Crystal record: V3CoAl2B (Fd-3m)

The starting structure is that of Ta3CoAl2C (Fd-3m), with Ta replaced by V, and C replaced by B.

Method
VASP relaxed the atoms and the lattice in PBE, with PBE PAW potentials (B, Al, V_pv, Co), a 520 eV cutoff, Gaussian smearing of 0.1 eV and 4×4×4 k-points along the computed cell's own vectors. The spins are collinear and spin–orbit coupling is left out, so no moment has an orbital part. An atom's moment is the part within a sphere round it, so the atoms' moments needn't add up to the cell's.

Computing times, on virtual CPUs of a shared Intel Xeon server
Method | k-points | Work | Runs | Total CPU time
PBE (VASP) | 4×4×4 | 1 cell of 28 atoms, relaxed | 2 | 42 min
A total includes any relaxation, mostly from another method's geometry, and further runs for band edges, spin states, other properties or references, whose cells and meshes can differ.

The PBE formation energy is against the pure elements, each relaxed by the same method, and has no fitted corrections. In a test on known compounds, such values lay typically 0.05 eV per atom from measured enthalpies, and over 0.18 in one case of ten. It doesn't show whether the crystal is stable against other compounds.

Structure
The crystal is cubic, Fd-3m (No. 227, origin choice 1), with a = 11.125 Å. These and the sites are of the conventional cell, and the computed one has 28 atoms.

Element | Site | Position | Spin moment in PBE (μB)
B | 16d | 0.1250, 0.1250, 0.6250 | 0.00
Al | 32e | 0.1636, 0.1636, 0.3364 | 0.00
V | 48f | 0, 0, 0.3053 | 0.00
Co | 16c | 0.1250, 0.1250, 0.1250 | 0.00

Results
Property | Method and value
Net spin moment of the 28-atom cell | PBE gives 0.00 μB
Formation energy | PBE gives −0.411 eV/atom
Volume | PBE gives 12.30 Å³ per atom

In PBE the state given has no atom with a moment of 0.1 μB or more, and no gap or one of under 0.1 eV. Its spins started with sizes of 2.5 μB on V and 2.5 μB on Co. The crystal was relaxed from a start with parallel spins. No antiparallel start was tried, and one might keep its moments. The relaxation kept the symmetry of the atoms and their starting spins. Any distortions of under 0.02 Å were then averaged out.